Relaxed structures: Ta2W2Ru

In Ta2W2Ru, every Ru atom was replaced by Co, Cu or Ir. Each began in the structure of Ta2W2Ru, and the atoms and the lattice relaxed within its symmetry.

Ta2W2Ru (I4/mmm), relaxed in r2SCAN (our DFT code):
{"group": "I4/mmm", "cell": {"a": 3.184, "c": 15.997}, "sites": [["Ru", "2a", 0, 0, 0], ["Ta", "4e", 0, 0, 0.401], ["W", "4e", 0, 0, 0.2019]]}

Ta2W2Ru (I4/mmm), relaxed in PBEsol (our DFT code):
{"group": "I4/mmm", "cell": {"a": 3.169, "c": 15.891}, "sites": [["Ru", "2a", 0, 0, 0], ["Ta", "4e", 0, 0, 0.4013], ["W", "4e", 0, 0, 0.2018]]}

Ta2W2Ru (I4/mmm), relaxed in vdW-DF3-opt2 (Quantum ESPRESSO):
{"group": "I4/mmm", "cell": {"a": 3.182, "c": 15.943}, "sites": [["Ru", "2a", 0, 0, 0], ["Ta", "4e", 0, 0, 0.4013], ["W", "4e", 0, 0, 0.2017]]}

Ta2W2Ru (I4/mmm), relaxed in LDA (VASP):
{"group": "I4/mmm", "cell": {"a": 3.153, "c": 15.794}, "sites": [["Ru", "2a", 0, 0, 0], ["Ta", "4e", 0, 0, 0.4013], ["W", "4e", 0, 0, 0.2019]]}

Ta2W2Ru (I4/mmm), relaxed in HSE06 (our DFT code):
{"group": "I4/mmm", "cell": {"a": 3.177, "c": 15.993}, "sites": [["Ru", "2a", 0, 0, 0], ["Ta", "4e", 0, 0, 0.4007], ["W", "4e", 0, 0, 0.2019]]}

Ta2W2Co (I4/mmm), spin-polarized, not the ground state, relaxed in PBEsol (our DFT code):
{"group": "I4/mmm", "cell": {"a": 3.155, "c": 15.446}, "sites": [["Co", "2a", 0, 0, 0], ["Ta", "4e", 0, 0, 0.4063], ["W", "4e", 0, 0, 0.2005]]}

Ta2W2Co (I4/mmm), spin-polarized, not the ground state, relaxed in LDA (VASP) (doubtful):
{"group": "I4/mmm", "cell": {"a": 3.132, "c": 15.346}, "sites": [["Co", "2a", 0, 0, 0], ["Ta", "4e", 0, 0, 0.4066], ["W", "4e", 0, 0, 0.2005]]}

Ta2W2Co (I4/mmm), spin-polarized, not the ground state, relaxed in HSE06 (our DFT code):
{"group": "I4/mmm", "cell": {"a": 3.16, "c": 15.915}, "sites": [["Co", "2a", 0, 0, 0], ["Ta", "4e", 0, 0, 0.4046], ["W", "4e", 0, 0, 0.202]]}

Ta2W2Cu (I4/mmm), relaxed in PBEsol (our DFT code):
{"group": "I4/mmm", "cell": {"a": 3.195, "c": 15.346}, "sites": [["Cu", "2a", 0, 0, 0], ["Ta", "4e", 0, 0, 0.4051], ["W", "4e", 0, 0, 0.2003]]}

Ta2W2Cu (I4/mmm), relaxed in LDA (VASP):
{"group": "I4/mmm", "cell": {"a": 3.178, "c": 15.209}, "sites": [["Cu", "2a", 0, 0, 0], ["Ta", "4e", 0, 0, 0.4055], ["W", "4e", 0, 0, 0.2002]]}

Ta2W2Cu (I4/mmm), relaxed in HSE06 (our DFT code):
{"group": "I4/mmm", "cell": {"a": 3.187, "c": 15.741}, "sites": [["Cu", "2a", 0, 0, 0], ["Ta", "4e", 0, 0, 0.4042], ["W", "4e", 0, 0, 0.2015]]}

Ta2W2Ir (I4/mmm), relaxed in PBEsol (our DFT code):
{"group": "I4/mmm", "cell": {"a": 3.214, "c": 15.632}, "sites": [["Ir", "2a", 0, 0, 0], ["Ta", "4e", 0, 0, 0.4013], ["W", "4e", 0, 0, 0.2014]]}

Ta2W2Ir (I4/mmm), relaxed in vdW-DF3-opt2 (Quantum ESPRESSO):
{"group": "I4/mmm", "cell": {"a": 3.226, "c": 15.692}, "sites": [["Ir", "2a", 0, 0, 0], ["Ta", "4e", 0, 0, 0.4011], ["W", "4e", 0, 0, 0.2013]]}

Ta2W2Ir (I4/mmm), relaxed in LDA (VASP):
{"group": "I4/mmm", "cell": {"a": 3.199, "c": 15.544}, "sites": [["Ir", "2a", 0, 0, 0], ["Ta", "4e", 0, 0, 0.4011], ["W", "4e", 0, 0, 0.2016]]}

Ta2W2Ir (I4/mmm), relaxed in HSE06 (our DFT code):
{"group": "I4/mmm", "cell": {"a": 3.23, "c": 15.661}, "sites": [["Ir", "2a", 0, 0, 0], ["Ta", "4e", 0, 0, 0.4014], ["W", "4e", 0, 0, 0.2013]]}

Ta2W2Co (I4/mmm), held on the lattice of Ta2W2Ru, spin-polarized, relaxed in r2SCAN (our DFT code):
{"group": "I4/mmm", "cell": {"a": 3.184, "c": 15.997}, "sites": [["Co", "2a", 0, 0, 0], ["Ta", "4e", 0, 0, 0.4047], ["W", "4e", 0, 0, 0.2017]]}

Ta2W2Co (I4/mmm), held on the lattice of Ta2W2Ru, spin-polarized, relaxed in PBEsol (our DFT code):
{"group": "I4/mmm", "cell": {"a": 3.169, "c": 15.891}, "sites": [["Co", "2a", 0, 0, 0], ["Ta", "4e", 0, 0, 0.4051], ["W", "4e", 0, 0, 0.2013]]}

Ta2W2Co (I4/mmm), held on the lattice of Ta2W2Ru, spin-polarized, relaxed in LDA (VASP) (doubtful):
{"group": "I4/mmm", "cell": {"a": 3.153, "c": 15.794}, "sites": [["Co", "2a", 0, 0, 0], ["Ta", "4e", 0, 0, 0.4061], ["W", "4e", 0, 0, 0.2011]]}

Ta2W2Co (I4/mmm), held on the lattice of Ta2W2Ru, spin-polarized, relaxed in HSE06 (our DFT code):
{"group": "I4/mmm", "cell": {"a": 3.177, "c": 15.992}, "sites": [["Co", "2a", 0, 0, 0], ["Ta", "4e", 0, 0, 0.4044], ["W", "4e", 0, 0, 0.2021]]}
